Trigonal CaMnO3 from first principles

This crystal was derived from MgMnO3 (R-3) by replacing Mg by Ca.

How was it computed?
The geometry is from PBEsol (VASP, 520 eV cutoff) under symmetry constraints. Single-point runs followed with local-orbital PBEsol+U (SIESTA; U = 3.5 eV on Mn 3d, U = 5 eV on Ni 3d). Values from the machine-learned potential PET-OMat-S follow a separate relaxation.

Computing times, on virtual CPUs of a shared server
Method | k-points | One run
PBEsol (VASP) | 7×7×7 | not given
PBEsol+U (SIESTA) | 7×7×7 | 2.9 min on 4 CPUs
r2SCAN (VASP) | 7×7×7 | not given
PET-OMat-S | n/a | under 1 s on 1 CPU
One run is the wall time to compute the 10-atom cell from scratch, at fixed geometry with those k-points, plus any analysis of its bands, orbitals and charges, which differs between methods.

The formation energy's elemental references include antiferromagnetic fcc Mn. Bulk CaMnO3 was computed with one antiparallel order, which can lower its symmetry. At its relaxed geometry under PBEsol, the parallel order ends about 85 meV per magnetic atom higher, and no other order was tried.

Where are the atoms?
The crystal is trigonal (R-3). Its primitive cell in extended XYZ format, in Å:
10
Lattice="2.5714 1.4846 4.9488 -2.5714 1.4846 4.9488 0 -2.9692 4.9488" pbc="T T T"
O 0.546 -1.534 8.834
O -1.601 0.294 8.834
O 1.056 1.239 8.834
O -1.055 -1.239 6.012
O 1.601 -0.294 6.012
O -0.546 1.534 6.012
Ca 0 0 12.867
Ca 0 0 1.979
Mn 0 0 9.823
Mn 0 0 5.024

What does the calculation predict?
Property | Method and value
Band gap (eV) | PBEsol gives 1.62, PBEsol+U gives 2.37
Formation energy (eV/atom) | PBEsol gives −2.364
Volume per atom (Å³) | PBEsol gives 11.34, PET-OMat-S gives 12.01
Bulk modulus (GPa) | PET-OMat-S gives 127

In PBEsol the gap is nearly direct; the valence edge is mainly Mn d and O p; the conduction edge is mainly Mn d.

What has been measured?
A sample of this composition has been made, with a cell that fits Pnma (Sopracase et al., 2009).

What is known of its stability?
At 0 K, PET-OMat-S finds no imaginary vibration in a supercell of 80 atoms.